Rb4PdPtCl8 (I4/mmm)

This crystal was built from Cs2PtCl4 (Cmcm) by replacing Cs by Rb, then replacing 50% of the Pt by Pd in an ordered pattern.

We optimised the atoms and lattice with plane-wave PBEsol in VASP, keeping the symmetry. We then ran the hybrid HSE06@PBE (GPAW) and revTPSS (VASP) on the result. For comparison we relaxed it with the machine-learned potential PET-MAD-S 1.6.

Computing times, on virtual CPUs of a shared server
Method | k-points | One run
PBEsol (VASP) | 4×4×4 | not given
revTPSS (VASP) | 4×4×4 | not given
HSE06@PBE (GPAW) | 2×2×2 | 4.4 min on 4 CPUs
PET-MAD-S 1.6 | n/a | under 1 s on 1 CPU
One run is the wall time to compute the 14-atom cell from scratch, at fixed geometry with those k-points, plus any analysis of its bands, orbitals and charges, which differs between methods.

Spin-orbit coupling is left out of the properties listed below, though the crystal holds Pt.

{"space_group": "I4/mmm (No. 139)", "abc_angstrom": [10.081, 10.081, 8.707], "angles": [90, 90, 90], "sites": [["Cl", "8j", 0, 0.2277, 0.5], ["Cl", "8i", 0, 0.2276, 0], ["Rb", "8f", 0.25, 0.25, 0.25], ["Pd", "2a", 0, 0, 0], ["Pt", "2b", 0, 0, 0.5]]}

Rb has 8 Cl at 3.34 Å; Pd has 4 Cl at 2.29 Å; Pt has 4 Cl at 2.30 Å.

Property | Method and value
Band gap (eV) | PBEsol gives 1.55, HSE06@PBE gives 3.11, revTPSS gives 1.78
Formation energy (eV/atom) | PBEsol gives −1.410, PET-MAD-S 1.6 gives −1.626
Volume per atom (Å³) | PBEsol gives 31.60, PET-MAD-S 1.6 gives 32.20
Bulk modulus (GPa) | PET-MAD-S 1.6 gives 13

In PBEsol the gap is direct in this ordered cell; the valence edge is mainly Pt d and Cl p; the conduction edge is mainly Pd d and Cl p.

At 0 K, PET-MAD-S 1.6 finds no imaginary vibration at the zone centre.